Nb3WSi2C6 (P3m1)

The starting structure is that of SiC (P6_3mc), with 1/2 of the Si replaced by Nb and 1/6 of the Si replaced by W in one ordered arrangement.

r2SCAN: meta-GGA DFT (VASP), gave the structure
HSE06: hybrid DFT (VASP), at the r2SCAN geometry
PBEsol: plane-wave DFT (GPAW), relaxed for itself

Computing times, on virtual CPUs of a shared Intel Xeon server
Method | k-points | One run
r2SCAN (VASP) | 12×12×2 | not given
r2SCAN (GPAW) | 12×12×2 | 2 min on 8 CPUs
PBEsol (GPAW) | 12×12×2 | 2.5 min on 2 CPUs
MN15-L (VASP) | 12×12×2 | not given
HSE06 (VASP) | 12×12×2 | not given
One run is the wall time to compute the 12-atom cell from scratch, at fixed geometry with those k-points, plus any analysis of its bands, orbitals and charges, which differs between methods. HSE06 (VASP) takes its exact exchange from every second k-point along each axis.

The formation energy's elemental references include diamond-cubic C. HSE06 tends to make a metal's bands too wide and its moments too large, so a GGA is often nearer to measurement. The density of states is a broadened average over interpolated bands, and can be 20% or more from the value at the Fermi level itself. The k-mesh alone can make changes of about 3% in the density of states, so its trend here is hardly resolved.

The crystal is trigonal (P3m1). Its primitive cell in extended XYZ format, in Å:
12
Lattice="1.6177 0 2.802 1.6177 0 -2.802 0 16.8247 0" pbc="T T T"
C 1.618 14.477 -0.934
C 1.618 6.576 -0.934
C 1.618 11.987 0.934
C 0 3.642 0
C 0 9.026 0
C 1.618 0.661 0.934
Si 1.618 13.961 0.934
Si 1.618 8.467 -0.934
Nb 0 5.683 0
Nb 1.618 2.772 0.934
Nb 1.618 16.693 -0.934
W 0 11.144 0

Formation energy (eV/atom): r2SCAN gives 0.080, PBEsol gives 0.198
Volume per atom (Å³): r2SCAN gives 12.71, PBEsol gives 12.49
Density of states within 0.4 eV of E_F (states/eV per atom): r2SCAN gives 0.40, HSE06 gives 0.30, PBEsol gives 0.44

It has no band gap in r2SCAN, and the states at the Fermi level are mainly Nb d and W d. It has none in HSE06 either.

At 0 K, the machine-learned potential MACE-MPA-0 finds no imaginary vibration in a supercell of 48 atoms. In r2SCAN it is unstable against its elements.